Relaxed structures: CaHfPd4P4

In CaHfPd4P4, every Hf atom was replaced by Ti, Zr or Ta. Each began in the structure of CaHfPd4P4, and the atoms and the lattice relaxed within its symmetry.

CaHfPd4P4 (C2/m), relaxed in r2SCAN (VASP):
{"group": "C2/m", "cell": {"a": 11.0, "b": 3.974, "c": 8.247, "beta": 111.45}, "sites": [["Ca", "2d", 0, 0.5, 0.5], ["Hf", "2b", 0, 0.5, 0], ["P", "4i", 0.0825, 0, 0.8424], ["P", "4i", 0.1236, 0, 0.3442], ["Pd", "4i", 0.2026, 0.5, 0.8655], ["Pd", "4i", 0.2179, 0.5, 0.3047]]}

CaTiPd4P4 (C2/m), unstable to distortion according to a learned potential, relaxed in PBE (VASP):
{"group": "C2/m", "cell": {"a": 11.265, "b": 3.928, "c": 7.76, "beta": 110.09}, "sites": [["Ca", "2d", 0, 0.5, 0.5], ["P", "4i", 0.0891, 0, 0.8354], ["P", "4i", 0.1149, 0, 0.2917], ["Pd", "4i", 0.2088, 0.5, 0.8615], ["Pd", "4i", 0.234, 0.5, 0.3596], ["Ti", "2b", 0, 0.5, 0]]}

CaZrPd4P4 (C2/m), relaxed in PBE (VASP):
{"group": "C2/m", "cell": {"a": 10.735, "b": 4.028, "c": 8.135, "beta": 112.08}, "sites": [["Ca", "2d", 0, 0.5, 0.5], ["P", "4i", 0.1049, 0, 0.8136], ["P", "4i", 0.1137, 0, 0.2991], ["Pd", "4i", 0.2451, 0.5, 0.875], ["Pd", "4i", 0.2477, 0.5, 0.3711], ["Zr", "2b", 0, 0.5, 0]]}

CaTaPd4P4 (C2/m), unstable to distortion according to a learned potential, relaxed in PBE (VASP):
{"group": "C2/m", "cell": {"a": 11.082, "b": 3.935, "c": 8.333, "beta": 112.47}, "sites": [["Ca", "2d", 0, 0.5, 0.5], ["P", "4i", 0.0767, 0, 0.8501], ["P", "4i", 0.1282, 0, 0.3536], ["Pd", "4i", 0.2009, 0.5, 0.8696], ["Pd", "4i", 0.216, 0.5, 0.2972], ["Ta", "2b", 0, 0.5, 0]]}
